Relaxed structures: NbTe5

Sheets with different numbers of (010) layers were taken from layered NbTe5, stacked as in the bulk. Each sheet stands free in vacuum, and its atoms and in-plane lattice relaxed.

NbTe5 (Cmcm), relaxed in rVV10:
{"group": "Cmcm", "cell": {"a": 3.851, "b": 14.329, "c": 14.182}, "sites": [["Nb", "4c", 0, 0.1983, 0.75], ["Te", "4c", 0, 0.1503, 0.25], ["Te", "8f", 0, 0.3001, 0.5661], ["Te", "8f", 0, 0.4193, 0.15]]}

A sheet of NbTe5 (Cmcm), 1 layer, relaxed in r2SCAN+D3(BJ):
12
Lattice="13.9464 0 0 0 3.804 0 0 0 17.8524" pbc="T T F"
Te 2.141 1.902 6.479
Te 4.832 1.902 6.479
Te 10.46 0 7.508
Nb 3.487 0 8.215
Te 7.906 1.902 8.255
Te 13.014 1.902 8.255
Te 0.932 0 9.598
Te 6.041 0 9.598
Nb 10.46 1.902 9.637
Te 3.487 1.902 10.344
Te 9.114 0 11.373
Te 11.805 0 11.373

A sheet of NbTe5 (Cmcm), 1 layer, relaxed in rVV10:
12
Lattice="14.2105 0 0 0 3.8454 0 0 0 17.8524" pbc="T T F"
Te 2.159 1.923 6.495
Te 4.946 1.923 6.495
Te 10.658 0 7.466
Nb 3.553 0 8.212
Te 8.05 1.923 8.218
Te 13.266 1.923 8.218
Te 0.945 0 9.634
Te 6.161 0 9.634
Nb 10.658 1.923 9.641
Te 3.553 1.923 10.386
Te 9.265 0 11.358
Te 12.051 0 11.358

A sheet of NbTe5 (Cmcm), 2 layers, relaxed in r2SCAN+D3(BJ):
24
Lattice="13.917 0 0 0 3.8031 0 0 0 25.012" pbc="T T F"
Te 2.131 1.902 6.454
Te 4.828 1.902 6.454
Te 10.438 0 7.484
Nb 3.479 0 8.185
Te 7.89 1.902 8.228
Te 12.986 1.902 8.228
Te 0.926 0 9.581
Te 6.033 0 9.581
Nb 10.438 1.902 9.616
Te 3.479 1.902 10.309
Te 9.082 0 11.334
Te 11.793 0 11.334
Te 2.124 0 13.678
Te 4.835 0 13.678
Te 10.438 1.902 14.703
Te 7.884 0 15.431
Te 12.991 0 15.431
Nb 3.479 1.902 15.396
Nb 10.438 0 16.827
Te 0.931 1.902 16.784
Te 6.028 1.902 16.784
Te 3.479 0 17.528
Te 9.089 1.902 18.558
Te 11.786 1.902 18.558

A sheet of NbTe5 (Cmcm), 2 layers, relaxed in rVV10:
24
Lattice="14.1942 0 0 0 3.8496 0 0 0 25.012" pbc="T T F"
Te 2.152 1.925 6.482
Te 4.945 1.925 6.482
Te 10.646 0 7.471
Nb 3.549 0 8.193
Te 8.042 1.925 8.21
Te 13.249 1.925 8.21
Te 0.938 0 9.636
Te 6.159 0 9.636
Nb 10.646 1.925 9.647
Te 3.549 1.925 10.361
Te 9.233 0 11.341
Te 12.059 0 11.341
Te 2.136 0 13.671
Te 4.962 0 13.671
Te 10.646 1.925 14.651
Te 8.035 0 15.376
Te 13.256 0 15.376
Nb 3.549 1.925 15.365
Nb 10.646 0 16.819
Te 0.945 1.925 16.802
Te 6.152 1.925 16.802
Te 3.549 0 17.541
Te 9.25 1.925 18.53
Te 12.042 1.925 18.53
